Trigonal CdSnPCl from first principles

The starting structure is that of GaSe (P-6m2), with Ga replaced by equal parts of Cd and Sn and Se replaced by equal parts of P and Cl in one ordered arrangement.

The geometry is from rev-vdW-DF2 (Quantum ESPRESSO, 50 Ry cutoff) under symmetry constraints.

Computing times, on virtual CPUs of a shared server
Method | k-points | One run
rev-vdW-DF2 (Quantum ESPRESSO) | 14×14×2 | 1.9 min on 8 CPUs
r2SCAN (VASP) | 14×14×2 | not given
One run is the wall time to compute the 8-atom cell from scratch, at fixed geometry with those k-points, plus any analysis of its bands, orbitals and charges, which differs between methods.

A machine-learned potential finds that this structure, once disturbed, distorts and gains at least 53 meV per atom. The density of states is a broadened average over interpolated bands, and can be 20% or more from the value at the Fermi level itself. The formation energy's elemental references include orthorhombic P.

{"space_group": "P3m1 (No. 156)", "abc_angstrom": [3.338, 3.338, 20.063], "angles": [90, 90, 120], "sites": [["P", "1a", 0, 0, 0.2151], ["P", "1c", 0.6667, 0.3333, 0.2779], ["Cl", "1a", 0, 0, 0.8256], ["Cl", "1c", 0.6667, 0.3333, 0.6768], ["Cd", "1b", 0.3333, 0.6667, 0.0863], ["Cd", "1a", 0, 0, 0.4158], ["Sn", "1b", 0.3333, 0.6667, 0.9254], ["Sn", "1a", 0, 0, 0.5771]]}

Formation energy (eV/atom): rev-vdW-DF2 gives −0.215
Volume per atom (Å³): rev-vdW-DF2 gives 24.20
Density of states at E_F (states/eV per atom): rev-vdW-DF2 gives 0.19

It has no band gap in rev-vdW-DF2. Local-orbital LDA in the program CP2K disagrees on the volume per atom, giving 22.31 Å³.